Crystal record: InAl4GaN6 (P1)

This crystal was derived from InGa5P6 (R3; itself made from GaP by substitution) by replacing P by N, then replacing 80% of the Ga by Al in an ordered pattern.

How was it computed?
PBEsol: plane-wave DFT (VASP), gave the structure
HSE06@PBE: hybrid DFT (GPAW), at the PBEsol geometry
PET-MAD-S 1.6+D3(BJ): machine-learned potential, relaxed for itself

Computing times, on virtual CPUs of a shared server
Method | k-points | One run
PBEsol (VASP) | 5×5×5 | not given
HSE06@PBE (GPAW) | 3×3×3 | 3.2 min on 2 CPUs
PET-MAD-S 1.6+D3(BJ) | n/a | under 1 s on 1 CPU
One run is the wall time to compute the 12-atom cell from scratch, at fixed geometry with those k-points, plus any analysis of its bands, orbitals and charges, which differs between methods.

Where are the atoms?
The crystal is triclinic, P1 (No. 1), with a = 5.528 Å, b = 5.530 Å, c = 6.047 Å, α = 62.9°, β = 62.9°, γ = 60.0°. Its sites are N (0.257, 0.991, 0.135), (0.129, 0.114, 0.636), (0.994, 0.622, 0.123), (0.800, 0.809, 0.597), (0.619, 0.259, 0.131), (0.455, 0.461, 0.615); Al (0.163, 0.840, 0.503), (0.997, 0.998, 0.010), (0.495, 0.163, 0.500), (0.335, 0.333, 0.995); Ga (0.842, 0.494, 0.501); In (0.661, 0.665, 0.009).

What is known of its stability?
At 0 K, PET-MAD-S 1.6+D3(BJ) finds no imaginary vibration at the zone centre.

What does the calculation predict?
Property | Method and value
Band gap (eV) | PBEsol gives 2.60, HSE06@PBE gives 3.88
Formation energy (eV/atom) | PBEsol gives −1.093, PET-MAD-S 1.6+D3(BJ) gives −1.249
Volume per atom (Å³) | PBEsol gives 11.35, PET-MAD-S 1.6+D3(BJ) gives 11.23
Bulk modulus (GPa) | PET-MAD-S 1.6+D3(BJ) gives 194
Harmonic-mean electron mass (m_e) | PBEsol gives 0.251

In PBEsol the gap is direct; the valence edge is mainly N p.